MnGaP2O8 (C2)

MnGaP2O8 was derived from GaPO4 (C2221) by replacing 50% of the Ga by Al in an ordered pattern, then replacing Al by Mn.

How was it computed?
HSE06: hybrid DFT (our DFT code), gave the structure
r2SCAN: meta-GGA DFT (our DFT code), relaxed for itself
PBEsol+SOC: plane-wave DFT (VASP), at the HSE06 geometry

Computing times, on virtual CPUs of a shared AMD EPYC server
Method | k-points | One run
HSE06 (our DFT code) | 4×4×3 | 1.7 min on 2 CPUs
r2SCAN (our DFT code) | 6×6×4 | 2.7 min on 1 CPU
PBEsol+SOC (VASP) | 6×6×4 | not given
r2SCAN+rVV10 (our DFT code) | 6×6×4 | 85 s on 1 CPU
PBEsol+DMFT (w2dynamics) | 8×8×6 | not given
One run is the wall time to compute the 12-atom cell from scratch, at fixed geometry with those k-points, plus any analysis of its bands, orbitals and charges, which differs between methods. Semilocal runs correct the energies, forces and stresses of HSE06 (our DFT code) for a coarse k-mesh, and a single run's time leaves them out. DMFT's k-points and times are for primitive cells, which can have fewer atoms, and one run covers its bands and all the iterations of its loop.

The cell's proportions changed by 29% as it relaxed. The formation energy's elemental references include antiferromagnetic fcc Mn and orthorhombic P. The HSE06 k-mesh is coarse, which can put its gap about 0.05 eV off. Bulk MnGaP2O8 was computed with parallel spins. At its relaxed geometry under PBEsol, the lower of two antiparallel starts ends within 15 meV per magnetic atom, so the true order is left open.

Where are the atoms?
The crystal is monoclinic (C2). Its primitive cell in extended XYZ format, in Å:
12
Lattice="3.0314 -3.8147 0.0661 3.0314 3.8147 0.0661 0.1188 0 7.4044" pbc="T T T"
O 5.173 -0.227 4.772
O 1.427 0.452 1.45
O 1.068 -0.227 6.466
O 4.695 0.452 2.384
O 3.307 -1.292 3.443
O 3.128 1.063 7.009
O 2.815 -1.292 0.391
O 3.113 1.063 4.229
P 4.091 -0.004 3.718
P 2.032 -0.004 0.117
Mn 3.121 2.279 5.619
Ga 3.061 -2.262 1.917

What is known of its stability?
At 0 K, HSE06 finds no imaginary vibration at the zone centre.

What does the calculation predict?
Property | Method and value
Band gap (eV) | HSE06 gives 3.57, r2SCAN gives 1.88, PBEsol+SOC gives 1.23
Formation energy (eV/atom) | HSE06 gives −2.182, r2SCAN gives −2.252
Spin moment per atom (μB) | HSE06 gives 0.33, r2SCAN gives 0.33, PBEsol+SOC gives 0.33
Volume per atom (Å³) | HSE06 gives 14.27, r2SCAN gives 13.53

Dynamical mean-field theory (PBEsol+DMFT in w2dynamics; U = 6.8 eV and J = 0.76 eV on Mn d; a static U of 8 eV on O p and 2 eV on P p) describes the paramagnet at 600 K. Such results depend on U and J. The paramagnet is an insulator, but the Monte Carlo doesn't settle the size of its gap. It has unscreened d moments of up to 3.9 μB.